Crystal record: BeHgGe2As4 (Ama2)

BeHgGe2As4 was derived from BeZnGe2As4 (I-42m) by replacing Zn by Hg, then rearranging the Be and Ge atoms into a pattern of space group Ama2.

The geometry is from r2SCAN (VASP, 500 eV cutoff) under symmetry constraints. Values from PBEsol (GPAW) and the machine-learned potential PET-OMAD-S follow a separate relaxation.

Computing times, on virtual CPUs of a shared AMD EPYC server
Method | k-points | One run
r2SCAN (VASP) | 5×5×4 | not given
r2SCAN (GPAW) | 5×5×4 | 20 min on 8 CPUs
PBEsol (GPAW) | 5×5×4 | 2.5 min on 6 CPUs
PET-OMAD-S | n/a | under 1 s on 1 CPU
One run is the wall time to compute the 16-atom cell from scratch, at fixed geometry with those k-points, plus any analysis of its bands, orbitals and charges, which differs between methods.

The crystal is orthorhombic (Ama2). Its primitive cell in extended XYZ format, in Å:
16
Lattice="-2.8411 2.8411 -5.5823 2.8411 -2.8411 -5.5823 -5.6719 -5.6719 0" pbc="T T T"
Ge -2.761 2.761 -5.562
Ge -2.916 -2.756 -5.562
Ge -2.839 0.003 -8.329
Ge -5.674 -2.833 -8.329
Hg -0.198 0.198 -5.599
Hg -5.479 -0.193 -5.599
Be -5.674 -2.833 -2.865
Be -2.839 0.003 -2.865
As -1.536 1.536 -3.893
As -1.437 -4.235 -4.243
As -4.103 -4.262 -7.083
As -1.426 -1.267 -1.501
As 1.442 -1.442 -4.243
As -4.141 -1.531 -3.893
As -4.405 -4.246 -1.501
As -1.41 -1.569 -7.083

Method | Formation energy (eV/atom) | Volume per atom (Å³) | Bulk modulus (GPa)
r2SCAN | −0.077 | 22.49 | n/a
PBEsol | −0.026 | 22.31 | n/a
PET-OMAD-S | −0.035 | 22.17 | 64

It has no band gap in r2SCAN.

At 0 K, PET-OMAD-S finds no imaginary vibration in a supercell of 64 atoms. In r2SCAN another ordering, of space group Fmm2, lies 5 meV/atom lower.